Relaxed structures: VB

Superlattices of VB and TiB were built with (001) interfaces. Each has n planes of V and then n of Ti, and n was varied. Each stands free: its atoms and lattice relaxed, so the two kinds of layer share one in-plane lattice. The two pure crystals are given unstrained, in the same structure.

VB (Cmcm), relaxed in r2SCAN (VASP):
{"group": "Cmcm", "cell": {"a": 3.034, "b": 8.011, "c": 2.959}, "sites": [["B", "4c", 0, 0.4373, 0.75], ["V", "4c", 0, 0.1477, 0.75]]}

TiVB2 (Amm2), 1 + 1 superlattice, relaxed in PBEsol (GPAW):
{"group": "Amm2", "cell": {"a": 2.99, "b": 3.121, "c": 8.245}, "sites": [["B", "2a", 0, 0, 0.5565], ["B", "2b", 0.5, 0, 0.4376], ["Ti", "2b", 0.5, 0, 0.1493], ["V", "2a", 0, 0, 0.8566]]}

TiVB2 (C2/m), 2 + 2 superlattice, relaxed in PBEsol (GPAW):
{"group": "C2/m", "cell": {"a": 8.223, "b": 3.129, "c": 5.98, "beta": 90.01}, "sites": [["B", "4i", 0.0593, 0.5, 0.3712], ["B", "4i", 0.0609, 0.5, 0.8783], ["Ti", "4i", 0.1482, 0, 0.6282], ["V", "4i", 0.1446, 0, 0.1232]]}

TiVB2 (Amm2), 3 + 3 superlattice, relaxed in r2SCAN (VASP):
{"group": "Amm2", "cell": {"a": 8.994, "b": 3.154, "c": 8.262}, "sites": [["B", "2a", 0, 0, 0.4368], ["B", "2b", 0.5, 0, 0.558], ["B", "4c", 0.1621, 0, 0.5596], ["B", "4c", 0.3287, 0, 0.4398], ["Ti", "2b", 0.5, 0, 0.854], ["Ti", "4c", 0.3295, 0, 0.1478], ["V", "2a", 0, 0, 0.1455], ["V", "4c", 0.1629, 0, 0.8557]]}

TiVB2 (Amm2), 3 + 3 superlattice, relaxed in PBEsol (GPAW):
{"group": "Amm2", "cell": {"a": 8.965, "b": 3.136, "c": 8.217}, "sites": [["B", "2a", 0, 0, 0.4367], ["B", "2b", 0.5, 0, 0.5583], ["B", "4c", 0.1624, 0, 0.56], ["B", "4c", 0.3291, 0, 0.4397], ["Ti", "2b", 0.5, 0, 0.854], ["Ti", "4c", 0.3294, 0, 0.1475], ["V", "2a", 0, 0, 0.1455], ["V", "4c", 0.1629, 0, 0.8555]]}

TiVB2 (C2/m), 4 + 4 superlattice, relaxed in r2SCAN (VASP):
{"group": "C2/m", "cell": {"a": 8.251, "b": 3.158, "c": 11.999, "beta": 90.01}, "sites": [["B", "4i", 0.059, 0.5, 0.5643], ["B", "4i", 0.0601, 0.5, 0.3074], ["B", "4i", 0.0601, 0.5, 0.8174], ["B", "4i", 0.0622, 0.5, 0.0609], ["Ti", "4i", 0.145, 0, 0.4368], ["Ti", "4i", 0.1479, 0, 0.6923], ["V", "4i", 0.1439, 0, 0.1827], ["V", "4i", 0.1457, 0, 0.9393]]}

TiVB2 (C2/m), 4 + 4 superlattice, relaxed in PBEsol (GPAW):
{"group": "C2/m", "cell": {"a": 8.208, "b": 3.139, "c": 11.958, "beta": 90.01}, "sites": [["B", "4i", 0.0593, 0.5, 0.5641], ["B", "4i", 0.0602, 0.5, 0.3077], ["B", "4i", 0.0606, 0.5, 0.8171], ["B", "4i", 0.0623, 0.5, 0.061], ["Ti", "4i", 0.1451, 0, 0.4367], ["Ti", "4i", 0.1478, 0, 0.6922], ["V", "4i", 0.1441, 0, 0.1828], ["V", "4i", 0.1458, 0, 0.9394]]}

TiB (Cmcm), relaxed in r2SCAN (VASP):
{"group": "Cmcm", "cell": {"a": 3.284, "b": 8.478, "c": 3.05}, "sites": [["B", "4c", 0, 0.4416, 0.75], ["Ti", "4c", 0, 0.1439, 0.75]]}

TiB (Cmcm), relaxed in PBEsol (GPAW):
{"group": "Cmcm", "cell": {"a": 3.256, "b": 8.419, "c": 3.034}, "sites": [["B", "4c", 0, 0.4413, 0.75], ["Ti", "4c", 0, 0.144, 0.75]]}
